Relaxed structures: FeCo4

The outermost plane of Co on both faces of a (0001) film of FeCo4 was replaced by Mn, Ni or Pt. The film has 10 atoms in its cell. They relaxed, at the in-plane lattice that an earlier step gave it.

A (0001) film of FeCo4, about 8 Å thick ({111} on the underlying cubic axes), spin-polarized, relaxed in PBEsol (VASP):
10
Lattice="3.9327 0 0 -1.9664 3.4058 0 0 0 20.3207" pbc="T T F"
Co 0 0 6.711
Co 0 2.271 7.438
Fe 1.966 1.135 8.002
Co 0 0 8.955
Co 0 2.271 9.941
Co 1.966 1.135 10.379
Co 0 0 11.366
Fe 0 2.271 12.319
Co 1.966 1.135 12.882
Co 0 0 13.609

A (0001) film of FeCo4, about 8 Å thick ({111} on the underlying cubic axes), spin-polarized, relaxed in vdW-DF2 (VASP):
10
Lattice="3.9327 0 0 -1.9664 3.4058 0 0 0 20.3207" pbc="T T F"
Co 0 0 6.449
Co 0 2.271 7.195
Fe 1.966 1.135 7.916
Co 0 0 8.862
Co 0 2.271 9.922
Co 1.966 1.135 10.399
Co 0 0 11.459
Fe 0 2.271 12.405
Co 1.966 1.135 13.125
Co 0 0 13.872

A (0001) film of FeCo4, about 8 Å thick ({111} on the underlying cubic axes), spin-polarized, relaxed in WC (SIESTA):
10
Lattice="3.9327 0 0 -1.9664 3.4058 0 0 0 20.3207" pbc="T T F"
Co 0 0 6.694
Co 0 2.271 7.421
Fe 1.966 1.135 7.997
Co 0 0 8.947
Co 0 2.271 9.933
Co 1.966 1.135 10.388
Co 0 0 11.373
Fe 0 2.271 12.324
Co 1.966 1.135 12.899
Co 0 0 13.627

A (0001) film of FeCo4, about 8 Å thick ({111} on the underlying cubic axes), with Mn for the outermost Co, spin-polarized, relaxed in PBEsol (VASP):
10
Lattice="3.9327 0 0 -1.9664 3.4058 0 0 0 19.9138" pbc="T T F"
Mn 0 0 6.271
Co 0 2.271 7.346
Fe 1.966 1.135 7.776
Co 0 0 8.778
Co 0 2.271 9.677
Co 1.966 1.135 10.237
Co 0 0 11.135
Fe 0 2.271 12.138
Co 1.966 1.135 12.568
Mn 0 0 13.642

A (0001) film of FeCo4, about 8 Å thick ({111} on the underlying cubic axes), with Mn for the outermost Co, spin-polarized, relaxed in vdW-DF2 (VASP):
10
Lattice="3.9327 0 0 -1.9664 3.4058 0 0 0 19.9138" pbc="T T F"
Mn 0 0 6.006
Co 0 2.271 7.139
Fe 1.966 1.135 7.662
Co 0 0 8.704
Co 0 2.271 9.644
Co 1.966 1.135 10.269
Co 0 0 11.21
Fe 0 2.271 12.252
Co 1.966 1.135 12.774
Mn 0 0 13.908

A (0001) film of FeCo4, about 8 Å thick ({111} on the underlying cubic axes), with Mn for the outermost Co, spin-polarized, relaxed in WC (SIESTA):
10
Lattice="3.9327 0 0 -1.9664 3.4058 0 0 0 19.9138" pbc="T T F"
Mn 0 0 6.241
Co 0 2.271 7.323
Fe 1.966 1.135 7.762
Co 0 0 8.773
Co 0 2.271 9.649
Co 1.966 1.135 10.264
Co 0 0 11.141
Fe 0 2.271 12.152
Co 1.966 1.135 12.591
Mn 0 0 13.673

A (0001) film of FeCo4, about 8 Å thick ({111} on the underlying cubic axes), with Ni for the outermost Co, spin-polarized, relaxed in PBEsol (VASP):
10
Lattice="3.9327 0 0 -1.9664 3.4058 0 0 0 19.9138" pbc="T T F"
Ni 0 0 6.446
Co 0 2.271 7.436
Fe 1.966 1.135 7.691
Co 0 0 8.769
Co 0 2.271 9.787
Co 1.966 1.135 10.127
Co 0 0 11.145
Fe 0 2.271 12.222
Co 1.966 1.135 12.478
Ni 0 0 13.467

A (0001) film of FeCo4, about 8 Å thick ({111} on the underlying cubic axes), with Ni for the outermost Co, spin-polarized, relaxed in vdW-DF2 (VASP):
10
Lattice="3.9327 0 0 -1.9664 3.4058 0 0 0 19.9138" pbc="T T F"
Ni 0 0 6.195
Co 0 2.271 7.089
Fe 1.966 1.135 7.721
Co 0 0 8.682
Co 0 2.271 9.667
Co 1.966 1.135 10.247
Co 0 0 11.232
Fe 0 2.271 12.192
Co 1.966 1.135 12.825
Ni 0 0 13.719

A (0001) film of FeCo4, about 8 Å thick ({111} on the underlying cubic axes), with Ni for the outermost Co, spin-polarized, relaxed in WC (SIESTA):
10
Lattice="3.9327 0 0 -1.9664 3.4058 0 0 0 19.9138" pbc="T T F"
Ni 0 0 6.434
Co 0 2.271 7.369
Fe 1.966 1.135 7.728
Co 0 0 8.763
Co 0 2.271 9.722
Co 1.966 1.135 10.192
Co 0 0 11.151
Fe 0 2.271 12.185
Co 1.966 1.135 12.544
Ni 0 0 13.48

A (0001) film of FeCo4, about 8 Å thick ({111} on the underlying cubic axes), with Pt for the outermost Co, spin-polarized, relaxed in PBEsol (VASP):
10
Lattice="3.9327 0 0 -1.9664 3.4058 0 0 0 19.9138" pbc="T T F"
Pt 0 0 6.298
Co 0 2.271 7.507
Fe 1.966 1.135 7.602
Co 0 0 8.782
Co 0 2.271 9.882
Co 1.966 1.135 10.032
Co 0 0 11.131
Fe 0 2.271 12.311
Co 1.966 1.135 12.407
Pt 0 0 13.616

A (0001) film of FeCo4, about 8 Å thick ({111} on the underlying cubic axes), with Pt for the outermost Co, spin-polarized, relaxed in vdW-DF2 (VASP):
10
Lattice="3.9327 0 0 -1.9664 3.4058 0 0 0 19.9138" pbc="T T F"
Pt 0 0 6.01
Co 0 2.271 7.327
Fe 1.966 1.135 7.533
Co 0 0 8.699
Co 0 2.271 9.813
Co 1.966 1.135 10.1
Co 0 0 11.215
Fe 0 2.271 12.381
Co 1.966 1.135 12.586
Pt 0 0 13.903

A (0001) film of FeCo4, about 8 Å thick ({111} on the underlying cubic axes), with Pt for the outermost Co, spin-polarized, relaxed in WC (SIESTA):
10
Lattice="3.9327 0 0 -1.9664 3.4058 0 0 0 19.9138" pbc="T T F"
Pt 0 0 6.274
Co 0 2.271 7.467
Fe 1.966 1.135 7.641
Co 0 0 8.775
Co 0 2.271 9.835
Co 1.966 1.135 10.079
Co 0 0 11.138
Fe 0 2.271 12.273
Co 1.966 1.135 12.447
Pt 0 0 13.639
